Crystal record: Rb2Al2SO3 (R-3m)

This crystal was derived from CsAlO2 (Fd-3m) by replacing 25% of the O by S in an ordered pattern, then replacing Cs by Rb.

Structure relaxed by PBE in the program GPAW. Also run on that structure: the hybrid PBE0@PBE (GPAW) and r2SCAN (VASP). Relaxed separately: the machine-learned potential SevenNet-0.

Computing times, on virtual CPUs of a shared server
Method | k-points | One run
PBE (GPAW) | 6×6×6 | 2.9 min on 2 CPUs
r2SCAN (VASP) | 6×6×6 | not given
PBE0@PBE (GPAW) | 3×3×3 | 3 min on 2 CPUs
SevenNet-0 | n/a | under 1 s on 1 CPU
One run is the wall time to compute the 8-atom cell from scratch, at fixed geometry with those k-points, plus any analysis of its bands, orbitals and charges, which differs between methods.

A machine-learned potential finds that this structure, once disturbed, distorts and gains at least 19 meV per atom. The formation energy's elemental references include the S8 molecule.

data_Rb2Al2SO3
_symmetry_space_group_name_H-M 'R-3m'
_symmetry_Int_Tables_number 166
_cell_length_a 5.785
_cell_length_b 5.785
_cell_length_c 17.059
_cell_angle_alpha 90
_cell_angle_beta 90
_cell_angle_gamma 120
loop_
_atom_site_label
_atom_site_fract_x
_atom_site_fract_y
_atom_site_fract_z
S1 0 0 0
O1 0 0.5 0.5
Al1 0 0 0.138
Rb1 0 0 0.3951

Property | Method and value
Band gap (eV) | PBE gives 3.07, PBE0@PBE gives 5.02, r2SCAN gives 3.66
Formation energy (eV/atom) | PBE gives −2.159, SevenNet-0 gives −2.241
Volume per atom (Å³) | PBE gives 20.60, SevenNet-0 gives 20.44
Bulk modulus (GPa) | SevenNet-0 gives 63
Harmonic-mean electron mass (m_e) | PBE gives 0.371

In PBE the gap is nearly direct; the valence edge is mainly S p and O p.

At 0 K, SevenNet-0 finds it unstable, with imaginary vibration at the zone centre (down to 114i cm⁻¹).